MgBe2B2O6 (Pnnm)

This crystal was modelled from Mg3B2O6 (Pnnm) by replacing 66.7% of the Mg by Be in an ordered pattern.

Method
VASP relaxed the cell in PBEsol, with PBE PAW potentials (Be, B, O, Mg), a 520 eV cutoff, Gaussian smearing of 0.02 eV. That geometry also served for the hybrid HSE06@PBE (GPAW) and r2SCAN (VASP). A copy was also relaxed with the machine-learned potential MACE-MPA-0.

Computing times, on virtual CPUs of a shared server
Method | k-points | One run
PBEsol (VASP) | 5×4×3 | not given
r2SCAN (VASP) | 5×4×3 | not given
HSE06@PBE (GPAW) | 3×2×2 | 2.9 min on 4 CPUs
MACE-MPA-0 | n/a | 1.1 s on 1 CPU
One run is the wall time to compute the 22-atom cell from scratch, at fixed geometry with those k-points, plus any analysis of its bands, orbitals and charges, which differs between methods.

A machine-learned potential finds that this structure, once disturbed, distorts and gains at least 136 meV per atom.

Structure
{"space_group": "Pnnm (No. 58)", "abc_angstrom": [4.348, 5.112, 7.513], "angles": [90, 90, 90], "sites": [["B", "4g", 0.5311, 0.2661, 0], ["O", "8h", 0.1837, 0.3059, 0.3439], ["O", "4g", 0.2279, 0.3551, 0], ["Be", "4f", 0, 0.5, 0.193], ["Mg", "2a", 0, 0, 0]]}

Mg has 6 O at 2.06 to 2.07 Å; Be has 6 O at 1.71 to 2.10 Å; B has 3 O at 1.39 to 1.40 Å.

Properties
Property | Method and value
Band gap (eV) | PBEsol gives 6.02, HSE06@PBE gives 8.14, r2SCAN gives 7.01
Formation energy (eV/atom) | PBEsol gives −2.457, MACE-MPA-0 gives −2.501
Volume per atom (Å³) | PBEsol gives 7.59, MACE-MPA-0 gives 7.90
Harmonic-mean electron mass (m_e) | PBEsol gives 1.809
Harmonic-mean hole mass (m_e) | PBEsol gives 1.61

In PBEsol the gap is direct; the valence edge is mainly O p; the conduction edge is mainly B p and O p.

Stability
At 0 K, MACE-MPA-0 finds it unstable, with imaginary vibration at the zone centre (down to 314i cm⁻¹).